Relaxed structures: Hf3ZrO8

Shear strain was applied to Hf3ZrO8 between [010] and [001]. The strain is the decrease of the right angle between them, in hundredths of a radian. Indices refer to the conventional cell of the ordered crystal (P1). Only the atoms relaxed in the strained cells.

Hf3ZrO8 (P1), +0.75% shear strain between [010] and [001], relaxed in PBEsol (VASP):
12
Lattice="-0.0105 -0.8504 -5.0191 -5.1716 -0.0194 0 0.0263 5.2576 0" pbc="T T T"
O -4.328 0.026 -4.669
O -3.419 2.661 -4.646
Hf -2.815 0.91 -3.63
Hf -4.944 3.536 -3.621
O -1.336 -0.363 -2.777
O -1.241 2.25 -2.783
O -3.827 4.767 -2.258
O -3.926 2.128 -2.246
Hf -0.215 0.858 -1.393
Zr -2.346 3.485 -1.385
O -1.734 1.712 -0.351
O -0.802 4.356 -0.356

Hf3ZrO8 (P1), +1.5% shear strain between [010] and [001], relaxed in PBEsol (VASP):
12
Lattice="-0.0136 -0.8505 -5.0191 -5.1716 -0.0388 0 0.046 5.2576 0" pbc="T T T"
O -4.327 0.01 -4.67
O -3.41 2.648 -4.646
Hf -2.815 0.898 -3.632
Hf -4.934 3.519 -3.619
O -1.337 -0.367 -2.775
O -1.232 2.246 -2.784
O -3.809 4.751 -2.26
O -3.919 2.113 -2.245
Hf -0.209 0.856 -1.395
Zr -2.33 3.478 -1.383
O -1.728 1.705 -0.35
O -0.786 4.354 -0.356

Hf3ZrO8 (P1), +2.25% shear strain between [010] and [001], relaxed in PBEsol (VASP):
12
Lattice="-0.0168 -0.8505 -5.0191 -5.1716 -0.0582 0 0.0657 5.2576 0" pbc="T T T"
O -4.327 -0.007 -4.67
O -3.4 2.636 -4.646
Hf -2.815 0.886 -3.634
Hf -4.923 3.5 -3.617
O -1.338 -0.37 -2.773
O -1.223 2.241 -2.785
O -3.792 4.735 -2.262
O -3.911 2.098 -2.244
Hf -0.203 0.855 -1.397
Zr -2.313 3.47 -1.381
O -1.721 1.698 -0.35
O -0.77 4.352 -0.356
